Relaxed structures: GaAl5

Films of GaAl5 with (11-20) faces were cut to different thicknesses. Each has the bulk's composition, and bare surfaces. The in-plane lattice was held at the bulk's, and all atoms relaxed.

GaAl5 (P-6m2), relaxed in PBEsol:
{"group": "P-6m2", "cell": {"a": 2.852, "c": 14.056}, "sites": [["Al", "1d", "1/3", "2/3", 0.5], ["Al", "2g", 0, 0, 0.334], ["Al", "2h", "1/3", "2/3", 0.1678], ["Ga", "1a", 0, 0, 0]]}

The (11-20) surface of GaAl5 (P-6m2), 4.3 Å film, relaxed in PBEsol:
18
Lattice="14.0537 0 0 0 4.9395 0 0 0 15.8439" pbc="T T F"
Al 2.36 0.987 6.538
Al 7.027 0.996 6.532
Al 11.693 0.987 6.538
Ga 0 2.198 6.472
Al 4.692 2.358 6.538
Al 9.362 2.358 6.538
Al 2.341 3.396 7.922
Al 7.027 3.42 7.922
Al 11.713 3.396 7.922
Ga 0 4.733 7.922
Al 4.688 4.872 7.922
Al 9.366 4.872 7.922
Al 2.36 0.987 9.306
Al 7.027 0.996 9.311
Al 11.693 0.987 9.306
Al 4.692 2.358 9.306
Al 9.362 2.358 9.306
Ga 0 2.198 9.372

The (11-20) surface of GaAl5 (P-6m2), 4.3 Å film, relaxed in r2SCAN:
18
Lattice="13.9436 0 0 0 4.9191 0 0 0 15.8439" pbc="T T F"
Al 2.348 0.985 6.539
Al 6.972 1.012 6.537
Al 11.596 0.985 6.539
Ga 0 2.14 6.457
Al 4.653 2.359 6.542
Al 9.29 2.359 6.542
Al 2.329 3.383 7.922
Al 6.972 3.426 7.922
Al 11.614 3.383 7.922
Ga 0 4.674 7.922
Al 4.652 4.862 7.922
Al 9.292 4.862 7.922
Al 2.348 0.985 9.305
Al 6.972 1.012 9.306
Al 11.596 0.985 9.305
Al 4.653 2.359 9.302
Al 9.29 2.359 9.302
Ga 0 2.14 9.387

The (11-20) surface of GaAl5 (P-6m2), 5.7 Å film, relaxed in PBEsol:
24
Lattice="14.0537 0 0 0 4.9395 0 0 0 17.2659" pbc="T T F"
Al 7.027 0.968 6.65
Ga 0 2.275 6.615
Al 4.686 2.34 6.645
Al 9.368 2.34 6.645
Al 2.349 0.985 6.671
Al 11.705 0.985 6.671
Ga 0 4.764 7.722
Al 2.332 3.417 7.806
Al 7.027 3.4 7.822
Al 11.721 3.417 7.806
Al 4.683 4.843 7.828
Al 9.37 4.843 7.828
Al 7.027 0.931 9.444
Al 4.683 2.374 9.438
Al 9.37 2.374 9.438
Al 2.332 0.947 9.46
Al 11.721 0.947 9.46
Ga 0 2.295 9.543
Al 7.027 3.437 10.616
Al 2.349 3.455 10.595
Al 11.705 3.455 10.595
Al 4.686 4.809 10.62
Al 9.368 4.809 10.62
Ga 0 4.744 10.651

The (11-20) surface of GaAl5 (P-6m2), 5.7 Å film, relaxed in r2SCAN:
24
Lattice="13.9436 0 0 0 4.9191 0 0 0 17.2659" pbc="T T F"
Ga 0 2.26 6.632
Al 2.338 0.979 6.686
Al 6.972 0.968 6.663
Al 11.605 0.979 6.686
Al 4.653 2.333 6.662
Al 9.291 2.333 6.662
Ga 0 4.732 7.696
Al 2.323 3.4 7.816
Al 6.972 3.385 7.838
Al 11.621 3.4 7.816
Al 4.653 4.832 7.842
Al 9.291 4.832 7.842
Al 2.323 0.94 9.45
Al 6.972 0.926 9.428
Al 11.621 0.94 9.45
Al 4.653 2.372 9.424
Al 9.291 2.372 9.424
Ga 0 2.273 9.57
Al 2.338 3.439 10.58
Al 6.972 3.427 10.603
Al 11.605 3.439 10.58
Ga 0 4.719 10.634
Al 4.653 4.793 10.604
Al 9.291 4.793 10.604

The (11-20) surface of GaAl5 (P-6m2), 7.1 Å film, relaxed in PBEsol:
30
Lattice="14.0537 0 0 0 4.9395 0 0 0 18.6878" pbc="T T F"
Ga 0 2.309 6.31
Al 2.345 0.844 6.592
Al 11.709 0.844 6.592
Al 7.027 0.976 6.614
Al 4.666 2.471 6.608
Al 9.387 2.471 6.608
Ga 0 4.747 7.686
Al 2.315 3.297 7.92
Al 11.739 3.297 7.92
Al 7.027 3.429 7.917
Al 4.65 4.938 7.912
Al 9.404 4.938 7.912
Al 2.253 0.791 9.344
Al 11.801 0.791 9.344
Al 7.027 0.914 9.344
Ga 0 2.385 9.344
Al 4.648 2.514 9.344
Al 9.406 2.514 9.344
Al 2.315 3.297 10.768
Al 11.739 3.297 10.768
Al 7.027 3.429 10.771
Al 4.65 4.938 10.776
Al 9.404 4.938 10.776
Ga 0 4.747 11.002
Al 2.345 0.844 12.096
Al 11.709 0.844 12.096
Al 7.027 0.976 12.074
Al 4.666 2.471 12.08
Al 9.387 2.471 12.08
Ga 0 2.309 12.378

The (11-20) surface of GaAl5 (P-6m2), 8.5 Å film, relaxed in PBEsol:
36
Lattice="14.0537 0 0 0 4.9395 0 0 0 20.1098" pbc="T T F"
Ga 0 2.322 6.551
Al 2.374 0.912 6.69
Al 7.027 0.904 6.683
Al 11.679 0.912 6.69
Al 4.697 2.427 6.683
Al 9.357 2.427 6.683
Ga 0 4.768 7.608
Al 2.339 3.348 7.895
Al 11.715 3.348 7.895
Al 7.027 3.355 7.907
Al 4.691 4.91 7.901
Al 9.363 4.91 7.901
Al 2.307 0.847 9.413
Al 11.746 0.847 9.413
Al 7.027 0.86 9.407
Ga 0 2.428 9.384
Al 4.67 2.465 9.405
Al 9.384 2.465 9.405
Al 2.307 3.317 10.697
Al 7.027 3.33 10.703
Al 11.746 3.317 10.697
Ga 0 4.898 10.726
Al 4.67 4.935 10.705
Al 9.384 4.935 10.705
Al 2.339 0.878 12.215
Al 7.027 0.886 12.202
Al 11.715 0.878 12.215
Al 4.691 2.44 12.209
Al 9.363 2.44 12.209
Ga 0 2.299 12.502
Al 2.374 3.382 13.42
Al 7.027 3.374 13.426
Al 11.679 3.382 13.42
Al 4.697 4.896 13.427
Al 9.357 4.896 13.427
Ga 0 4.792 13.559

The (11-20) surface of GaAl5 (P-6m2), 8.5 Å film, relaxed in r2SCAN:
36
Lattice="13.9436 0 0 0 4.9191 0 0 0 20.1098" pbc="T T F"
Ga 0 2.211 6.516
Al 2.369 0.905 6.716
Al 6.972 0.927 6.714
Al 11.574 0.905 6.716
Al 4.656 2.42 6.71
Al 9.287 2.42 6.71
Ga 0 4.621 7.298
Al 2.312 3.337 7.902
Al 11.631 3.337 7.902
Al 6.972 3.358 7.929
Al 4.66 4.892 7.916
Al 9.283 4.892 7.916
Al 2.267 0.874 9.424
Al 6.972 0.872 9.419
Al 11.677 0.874 9.424
Ga 0 2.511 9.388
Al 4.622 2.457 9.413
Al 9.321 2.457 9.413
Ga 0 0.051 10.722
Al 2.267 3.334 10.686
Al 6.972 3.332 10.691
Al 11.677 3.334 10.686
Al 4.622 4.917 10.697
Al 9.321 4.917 10.697
Al 2.312 0.878 12.208
Al 6.972 0.899 12.18
Al 11.631 0.878 12.208
Al 4.66 2.432 12.194
Al 9.283 2.432 12.194
Ga 0 2.162 12.811
Al 2.369 3.365 13.394
Al 6.972 3.386 13.396
Al 11.574 3.365 13.394
Al 4.656 4.88 13.4
Al 9.287 4.88 13.4
Ga 0 4.671 13.593
